Relaxed structures: PtNiGe

Biaxial strain was applied to PtNiGe in the (001) plane. Positive strain is tensile. The atoms and the rest of the lattice relaxed, so that the only stress is the imposed one.

PtNiGe (I-4m2), -0.75% biaxial strain in the (001) plane, relaxed in PBE (GPAW):
{"group": "I-4m2", "cell": {"a": 3.84, "c": 6.278}, "sites": [["Ge", "2a", 0, 0, 0], ["Ni", "2d", 0, 0.5, 0.75], ["Pt", "2c", 0, 0.5, 0.25]]}

PtNiGe (I-4m2), -1.5% biaxial strain in the (001) plane, relaxed in PBE (GPAW):
{"group": "I-4m2", "cell": {"a": 3.811, "c": 6.353}, "sites": [["Ge", "2a", 0, 0, 0], ["Ni", "2d", 0, 0.5, 0.75], ["Pt", "2c", 0, 0.5, 0.25]]}

PtNiGe (I-4m2), -2.25% biaxial strain in the (001) plane, relaxed in PBE (GPAW):
{"group": "I-4m2", "cell": {"a": 3.782, "c": 6.433}, "sites": [["Ge", "2a", 0, 0, 0], ["Ni", "2d", 0, 0.5, 0.75], ["Pt", "2c", 0, 0.5, 0.25]]}

PtNiGe (I-4m2), -2.25% biaxial strain in the (001) plane, other dimensions held, relaxed in PBE (GPAW):
{"group": "I-4m2", "cell": {"a": 3.782, "c": 6.206}, "sites": [["Ge", "2a", 0, 0, 0], ["Ni", "2d", 0, 0.5, 0.75], ["Pt", "2c", 0, 0.5, 0.25]]}
